Relaxed structures: Cs6Fe2O5

In Cs6Fe2O5, one Cs atom in 12 (18-fold site) was replaced by K, Rb or Ba. All runs used one cell of 26 atoms, in which the atoms and the lattice relaxed.

Cs6Fe2O5 (Cm), spin-polarized, relaxed in r2SCAN:
{"group": "Cm", "cell": {"a": 7.482, "b": 12.27, "c": 7.353, "beta": 96.74}, "sites": [["Cs", "2a", 0.2864, 0, 0.6326], ["Cs", "2a", 0.498, 0.5, 0.0027], ["Cs", "4b", 0.1355, 0.2564, 0.3256], ["Cs", "4b", 0.1377, 0.2886, 0.8243], ["Fe", "2a", 0.3238, 0.5, 0.5153], ["Fe", "2a", 0.4408, 0, 0.1501], ["O", "2a", 0.1007, 0.5, 0.3677], ["O", "4b", 0.3482, 0.1293, 0.0517], ["O", "4b", 0.4306, 0.3706, 0.5961]]}

Cs6Fe2O5 (Cm), spin-polarized, relaxed in PBEsol:
{"group": "Cm", "cell": {"a": 7.384, "b": 12.063, "c": 7.235, "beta": 96.8}, "sites": [["Cs", "2a", 0.2834, 0, 0.6332], ["Cs", "2a", 0.4978, 0.5, 0.0061], ["Cs", "4b", 0.1354, 0.2575, 0.3259], ["Cs", "4b", 0.1373, 0.2908, 0.8248], ["Fe", "2a", 0.3243, 0.5, 0.5149], ["Fe", "2a", 0.4403, 0, 0.1505], ["O", "2a", 0.1056, 0.5, 0.3626], ["O", "4b", 0.3467, 0.1297, 0.0513], ["O", "4b", 0.4317, 0.3701, 0.5963]]}

K substituting for Cs (18-fold site) in Cs6Fe2O5 (Cm), 1 in 12, spin-polarized, relaxed in r2SCAN:
26
Lattice="7.4307 0 -0.0495 -2.8025 -6.1223 -7.2164 -2.8025 6.1223 -7.2164" pbc="T T T"
Cs 1.803 0 -14.445
K -0.432 0 -11.775
O 1.892 -1.549 -11.508
O 1.892 1.549 -11.508
Fe 2.748 0 -10.981
O -2.936 0 -10.205
Cs 0.147 -3.111 -9.573
Cs -3.56 -3.016 -9.554
Cs -3.56 3.016 -9.554
Cs 0.147 3.111 -9.573
Fe -2.196 0 -8.457
O 2.072 -4.545 -7.557
O -1.677 -1.573 -7.636
O -1.677 1.573 -7.636
O 2.072 4.545 -7.557
Cs 0.903 0 -7.232
Cs 3.45 -2.578 -5.964
Cs 3.45 2.578 -5.964
Cs -0.24 -3.613 -5.911
Cs -0.24 3.613 -5.911
Cs -1.573 0 -4.606
O 1.025 -1.584 -4.309
O 1.025 1.584 -4.309
Fe 1.766 0 -3.727
O 3.348 0 -2.719
Fe 4.278 0 -1.091

K substituting for Cs (18-fold site) in Cs6Fe2O5 (Cm), 1 in 12, spin-polarized, relaxed in PBEsol:
26
Lattice="7.331 0 -0.018 -2.795 -6.0272 -7.1323 -2.795 6.0272 -7.1323" pbc="T T T"
K -0.468 0 -11.572
O 1.815 -1.533 -11.354
O 1.815 1.533 -11.354
Fe 2.652 0 -10.826
O -3.015 0 -9.993
Cs -3.536 -2.94 -9.452
Cs -3.536 2.94 -9.452
Cs 0.121 -3.093 -9.448
Cs 0.121 3.093 -9.448
Fe -2.19 0 -8.328
O 2.03 -4.468 -7.47
O -1.663 -1.556 -7.531
O -1.663 1.556 -7.531
O 2.03 4.468 -7.47
Cs 0.885 0 -7.161
Cs -0.267 -3.568 -5.851
Cs 3.38 -2.526 -5.882
Cs 3.38 2.526 -5.882
Cs -0.267 3.568 -5.851
Cs -1.557 0 -4.545
O 0.99 -1.566 -4.262
O 0.99 1.566 -4.262
Fe 1.715 0 -3.676
O 3.204 0 -2.598
Fe 4.218 0 -1.063
Cs 7.318 0 -0.025

Rb substituting for Cs (18-fold site) in Cs6Fe2O5 (Cm), 1 in 12, spin-polarized, relaxed in r2SCAN:
26
Lattice="7.4676 0 -0.0418 -2.8246 -6.1204 -7.2386 -2.8246 6.1204 -7.2386" pbc="T T T"
Cs 1.814 0 -14.506
Rb -0.56 0 -11.875
O 1.929 -1.57 -11.564
O 1.929 1.57 -11.564
Fe 2.727 0 -11.015
O -3.055 0 -10.122
Cs 0.162 -3.113 -9.606
Cs -3.568 -2.999 -9.585
Cs -3.568 2.999 -9.585
Cs 0.162 3.113 -9.606
Fe -2.224 0 -8.423
O 2.074 -4.543 -7.585
O -1.675 -1.578 -7.636
O -1.675 1.578 -7.636
O 2.074 4.543 -7.585
Cs 0.902 0 -7.249
Cs 3.457 -2.575 -5.982
Cs 3.457 2.575 -5.982
Cs -0.267 -3.575 -5.946
Cs -0.267 3.575 -5.946
Cs -1.574 0 -4.598
O 1.038 -1.585 -4.314
O 1.038 1.585 -4.314
Fe 1.78 0 -3.735
O 3.359 0 -2.719
Fe 4.303 0 -1.096

Rb substituting for Cs (18-fold site) in Cs6Fe2O5 (Cm), 1 in 12, spin-polarized, relaxed in PBEsol:
26
Lattice="7.3639 0 -0.019 -2.8069 -6.0257 -7.144 -2.8069 6.0257 -7.144" pbc="T T T"
Rb -0.577 0 -11.693
O 1.862 -1.553 -11.401
O 1.862 1.553 -11.401
Fe 2.645 0 -10.853
O -3.117 0 -9.909
Cs 0.143 -3.09 -9.472
Cs -3.537 -2.929 -9.466
Cs -3.537 2.929 -9.466
Cs 0.143 3.09 -9.472
Fe -2.211 0 -8.294
O 2.042 -4.468 -7.481
O -1.654 -1.56 -7.527
O -1.654 1.56 -7.527
O 2.042 4.468 -7.481
Cs 0.886 0 -7.176
Cs -0.282 -3.533 -5.876
Cs 3.394 -2.517 -5.896
Cs 3.394 2.517 -5.896
Cs -0.282 3.533 -5.876
Cs -1.549 0 -4.532
O 1.006 -1.567 -4.258
O 1.006 1.567 -4.258
Fe 1.733 0 -3.677
O 3.228 0 -2.601
Fe 4.243 0 -1.065
Cs 0.01 0 -0.03

Ba substituting for Cs (18-fold site) in Cs6Fe2O5 (Cm), 1 in 12, spin-polarized, relaxed in r2SCAN:
26
Lattice="7.3191 0 -0.0608 -2.7485 -6.2488 -7.1417 -2.7485 6.2488 -7.1417" pbc="T T T"
Ba -0.367 0 -11.995
O 1.772 -1.5 -11.398
O 1.772 1.5 -11.398
Fe 2.78 0 -10.946
O -2.722 0 -10.352
Cs 0.123 -3.193 -9.462
Cs 0.123 3.193 -9.462
Cs -3.544 -3.083 -9.425
Cs -3.544 3.083 -9.425
Fe -2.139 0 -8.521
O -1.656 -1.574 -7.679
O -1.656 1.574 -7.679
O 2.134 -4.743 -7.182
Cs 0.9 0 -7.208
O 2.134 4.743 -7.182
Cs 3.407 -2.532 -5.9
Cs 3.407 2.532 -5.9
Cs -0.288 -3.641 -5.838
Cs -0.288 3.641 -5.838
Cs -1.558 0 -4.534
O 0.972 -1.591 -4.176
O 0.972 1.591 -4.176
Fe 1.733 0 -3.64
O 3.201 0 -2.465
Fe 4.252 0 -0.931
Cs 0.306 0 -0.279

Ba substituting for Cs (18-fold site) in Cs6Fe2O5 (Cm), 1 in 12, spin-polarized, relaxed in PBEsol:
26
Lattice="7.239 0 -0.0344 -2.7433 -6.0989 -7.0413 -2.7433 6.0989 -7.0413" pbc="T T T"
Ba -0.36 0 -11.802
O 1.718 -1.486 -11.243
O 1.718 1.486 -11.243
Fe 2.737 0 -10.771
O -2.738 0 -10.179
Cs 0.104 -3.156 -9.315
Cs -3.541 -2.939 -9.305
Cs -3.541 2.939 -9.305
Cs 0.104 3.156 -9.315
Fe -2.128 0 -8.384
O -1.653 -1.564 -7.555
O -1.653 1.564 -7.555
Cs 0.843 0 -7.121
O 2.089 -4.631 -7.027
O 2.089 4.631 -7.027
Cs -0.318 -3.553 -5.758
Cs 3.358 -2.456 -5.807
Cs 3.358 2.456 -5.807
Cs -0.318 3.553 -5.758
Cs -1.537 0 -4.402
O 0.947 -1.575 -4.117
O 0.947 1.575 -4.117
Fe 1.7 0 -3.581
O 3.122 0 -2.408
Fe 4.162 0 -0.916
Cs 0.25 0 -0.32
